Computed properties of RbN3 (R-3m)

RbN3 was built from NaN3 (R-3m) by replacing Na by Rb.

r2SCAN: meta-GGA DFT (VASP), gave the structure
HSE06@PBE: hybrid DFT (GPAW), at the r2SCAN geometry
PBEsol: plane-wave DFT (VASP), relaxed for itself
SevenNet-l3i5+D3(BJ): machine-learned potential, relaxed for itself

Computing times, on virtual CPUs of a shared Intel Xeon server
Method | k-points | One run
r2SCAN (VASP) | 9×9×9 | not given
r2SCAN (GPAW) | 9×9×9 | 4.4 min on 6 CPUs
PBEsol (VASP) | 9×9×9 | not given
r2SCAN+D3(BJ) (GPAW) | 9×9×9 | 14 min on 2 CPUs
HSE06@PBE (GPAW) | 5×5×5 | 4.2 min on 2 CPUs
SevenNet-l3i5+D3(BJ) | n/a | under 1 s on 1 CPU
One run is the wall time to compute the 4-atom cell from scratch, at fixed geometry with those k-points, plus any analysis of its bands, orbitals and charges, which differs between methods.

The crystal is trigonal (R-3m). Its primitive cell in POSCAR format:
RbN3
1.0
2.2113 3.8302 0
-2.2113 3.8302 0
0 -2.5534 5.5483
N Rb
3 1
Direct
0.571 0.571 0.713
0.5 0.5 0.5
0.429 0.429 0.287
0 0 0

Rb has 6 N at 3.01 Å.

At 0 K, PBEsol finds no imaginary vibration at the zone centre, though SevenNet-l3i5+D3(BJ) finds almost no stiffness against one strain.

Band gap (eV): r2SCAN gives 4.47, HSE06@PBE gives 5.11, PBEsol gives 4.12
Formation energy (eV/atom): r2SCAN gives −0.202, PBEsol gives −0.238, SevenNet-l3i5+D3(BJ) gives −0.274
Volume per atom (Å³): r2SCAN gives 23.50, PBEsol gives 23.08, SevenNet-l3i5+D3(BJ) gives 23.01
Mean static permittivity: PBEsol gives 4.5
Bulk modulus (GPa): PBEsol gives 16
Harmonic-mean electron mass (m_e): r2SCAN gives 0.941, PBEsol gives 0.968
Long-wavelength refractive index: PBEsol gives 1.50
Shear modulus (GPa): PBEsol gives 4
Debye temperature from elasticity (K): PBEsol gives 154

In r2SCAN the gap is indirect; the valence edge is mainly N p; the conduction edge is mainly N s and Rb s. In GPAW, r2SCAN gives a formation energy of −0.156 eV/atom.

A sample of this composition has been made, with a cell that fits I4/mcm (quoted by Ramesh Babu et al., 2013).